Relaxed structures: ScHfIrCu

Films of ScHfIrCu with (110) faces were cut to different thicknesses. Each has the bulk's composition, and bare surfaces. The in-plane lattice was held at the bulk's, and all atoms relaxed.

ScHfIrCu (F-43m), relaxed in r2SCAN+D3(BJ):
{"group": "F-43m", "cell": {"a": 6.438}, "sites": [["Cu", "4d", 0.25, 0.25, 0.75], ["Hf", "4b", 0, 0, 0.5], ["Ir", "4c", 0.25, 0.25, 0.25], ["Sc", "4a", 0, 0, 0]]}

The (110) surface of ScHfIrCu (F-43m), 4.5 Å film, relaxed in r2SCAN:
8
Lattice="6.4714 0 0 0 4.576 0 0 0 15.2721" pbc="T T F"
Sc 3.291 2.288 6.336
Hf 6.422 2.288 6.52
Cu 1.506 0 6.677
Ir 4.96 0 6.873
Ir 1.724 2.288 8.399
Cu 4.741 2.288 8.595
Hf 3.187 0 8.752
Sc 0.055 0 8.936

The (110) surface of ScHfIrCu (F-43m), 4.5 Å film, relaxed in PBEsol:
8
Lattice="6.4261 0 0 0 4.5439 0 0 0 15.2721" pbc="T T F"
Sc 3.266 2.272 6.342
Hf 6.378 2.272 6.516
Cu 1.5 0 6.693
Ir 4.922 0 6.871
Ir 1.709 2.272 8.401
Cu 4.713 2.272 8.579
Hf 3.165 0 8.756
Sc 0.053 0 8.93

The (110) surface of ScHfIrCu (F-43m), 4.5 Å film, relaxed in r2SCAN+D3(BJ):
8
Lattice="6.4381 0 0 0 4.5525 0 0 0 15.2721" pbc="T T F"
Sc 3.272 2.276 6.33
Hf 6.391 2.276 6.505
Cu 1.508 0 6.676
Ir 4.925 0 6.867
Ir 1.706 2.276 8.405
Cu 4.727 2.276 8.597
Hf 3.172 0 8.767
Sc 0.053 0 8.942

The (110) surface of ScHfIrCu (F-43m), 6.8 Å film, relaxed in r2SCAN:
12
Lattice="6.4714 0 0 0 4.576 0 0 0 17.5442" pbc="T T F"
Sc 3.295 2.288 6.365
Hf 6.44 2.288 6.542
Cu 1.58 0 6.636
Ir 4.902 0 6.721
Hf 3.227 0 8.772
Sc 6.462 0 8.772
Ir 1.632 2.288 8.772
Cu 4.781 2.288 8.772
Ir 4.902 0 10.823
Cu 1.58 0 10.909
Hf 6.44 2.288 11.002
Sc 3.295 2.288 11.179

The (110) surface of ScHfIrCu (F-43m), 6.8 Å film, relaxed in PBEsol:
12
Lattice="6.4261 0 0 0 4.5439 0 0 0 17.5442" pbc="T T F"
Sc 3.271 2.272 6.38
Cu 1.574 0 6.645
Hf 6.396 2.272 6.555
Ir 4.864 0 6.73
Hf 3.201 0 8.772
Sc 6.418 0 8.772
Ir 1.619 2.272 8.772
Cu 4.748 2.272 8.772
Ir 4.864 0 10.814
Cu 1.574 0 10.899
Hf 6.396 2.272 10.99
Sc 3.271 2.272 11.164

The (110) surface of ScHfIrCu (F-43m), 6.8 Å film, relaxed in r2SCAN+D3(BJ):
12
Lattice="6.4381 0 0 0 4.5525 0 0 0 17.5442" pbc="T T F"
Sc 3.275 2.276 6.358
Hf 6.409 2.276 6.53
Cu 1.575 0 6.637
Ir 4.874 0 6.718
Hf 3.208 0 8.772
Sc 6.429 0 8.772
Ir 1.618 2.276 8.772
Cu 4.765 2.276 8.772
Ir 4.874 0 10.827
Cu 1.575 0 10.907
Hf 6.409 2.276 11.014
Sc 3.275 2.276 11.186

The (110) surface of ScHfIrCu (F-43m), 9.1 Å film, relaxed in r2SCAN:
16
Lattice="6.4714 0 0 0 4.576 0 0 0 19.8163" pbc="T T F"
Sc 3.302 2.288 6.343
Hf 6.446 2.288 6.523
Cu 1.568 0 6.666
Ir 4.915 0 6.758
Cu 4.785 2.288 8.635
Ir 1.647 2.288 8.676
Hf 3.233 0 8.782
Sc 6.46 0 8.826
Sc 3.224 2.288 10.991
Hf 6.469 2.288 11.035
Ir 4.883 0 11.14
Cu 1.55 0 11.182
Ir 1.68 2.288 13.058
Cu 4.804 2.288 13.151
Hf 3.211 0 13.293
Sc 0.066 0 13.474

The (110) surface of ScHfIrCu (F-43m), 9.1 Å film, relaxed in PBEsol:
16
Lattice="6.4261 0 0 0 4.5439 0 0 0 19.8163" pbc="T T F"
Sc 3.274 2.272 6.362
Hf 6.401 2.272 6.535
Cu 1.564 0 6.69
Ir 4.876 0 6.774
Cu 4.752 2.272 8.637
Ir 1.637 2.272 8.676
Hf 3.21 0 8.797
Sc 6.416 0 8.831
Sc 3.203 2.272 10.985
Hf 6.423 2.272 11.019
Ir 4.85 0 11.141
Cu 1.539 0 11.179
Ir 1.663 2.272 13.042
Cu 4.777 2.272 13.126
Hf 3.188 0 13.282
Sc 0.061 0 13.454

The (110) surface of ScHfIrCu (F-43m), 9.1 Å film, relaxed in r2SCAN+D3(BJ):
16
Lattice="6.4381 0 0 0 4.5525 0 0 0 19.8163" pbc="T T F"
Sc 3.281 2.276 6.34
Hf 6.414 2.276 6.513
Cu 1.565 0 6.672
Ir 4.885 0 6.758
Cu 4.77 2.276 8.638
Ir 1.633 2.276 8.68
Hf 3.216 0 8.788
Sc 6.428 0 8.826
Sc 3.209 2.276 10.99
Hf 6.435 2.276 11.028
Ir 4.852 0 11.136
Cu 1.551 0 11.178
Ir 1.666 2.276 13.059
Cu 4.784 2.276 13.144
Hf 3.195 0 13.303
Sc 0.061 0 13.476

The (110) surface of ScHfIrCu (F-43m), 11.4 Å film, relaxed in r2SCAN:
20
Lattice="6.4714 0 0 0 4.576 0 0 0 22.0883" pbc="T T F"
Sc 3.303 2.288 6.335
Hf 6.448 2.288 6.516
Cu 1.565 0 6.642
Ir 4.919 0 6.738
Hf 3.225 0 8.749
Ir 1.623 2.288 8.711
Cu 4.806 2.288 8.695
Sc 6.464 0 8.811
Cu 1.654 0 11.044
Ir 4.839 0 11.044
Hf 0 2.288 11.044
Sc 3.221 2.288 11.044
Hf 3.225 0 13.339
Sc 6.464 0 13.277
Ir 1.623 2.288 13.378
Cu 4.806 2.288 13.393
Ir 4.919 0 15.35
Cu 1.565 0 15.446
Hf 6.448 2.288 15.572
Sc 3.303 2.288 15.754

The (110) surface of ScHfIrCu (F-43m), 11.4 Å film, relaxed in PBEsol:
20
Lattice="6.4261 0 0 0 4.5439 0 0 0 22.0883" pbc="T T F"
Sc 3.274 2.272 6.368
Hf 6.399 2.272 6.536
Cu 1.558 0 6.671
Ir 4.88 0 6.759
Ir 1.614 2.272 8.705
Cu 4.777 2.272 8.713
Hf 3.202 0 8.769
Sc 6.421 0 8.823
Cu 1.639 0 11.044
Ir 4.807 0 11.044
Hf 0.003 2.272 11.044
Sc 3.199 2.272 11.044
Hf 3.202 0 13.32
Sc 6.421 0 13.266
Ir 1.614 2.272 13.384
Cu 4.777 2.272 13.375
Ir 4.88 0 15.329
Cu 1.558 0 15.417
Hf 6.399 2.272 15.552
Sc 3.274 2.272 15.72

The (110) surface of ScHfIrCu (F-43m), 11.4 Å film, relaxed in r2SCAN+D3(BJ):
20
Lattice="6.4381 0 0 0 4.5525 0 0 0 22.0883" pbc="T T F"
Sc 3.281 2.276 6.337
Hf 6.416 2.276 6.511
Cu 1.562 0 6.654
Ir 4.889 0 6.743
Ir 1.612 2.276 8.719
Cu 4.788 2.276 8.703
Hf 3.208 0 8.759
Sc 6.432 0 8.816
Cu 1.643 0 11.044
Ir 4.814 0 11.044
Hf 0.002 2.276 11.044
Sc 3.205 2.276 11.044
Hf 3.208 0 13.329
Sc 6.432 0 13.272
Ir 1.612 2.276 13.37
Cu 4.788 2.276 13.385
Ir 4.889 0 15.346
Cu 1.562 0 15.435
Hf 6.416 2.276 15.577
Sc 3.281 2.276 15.752
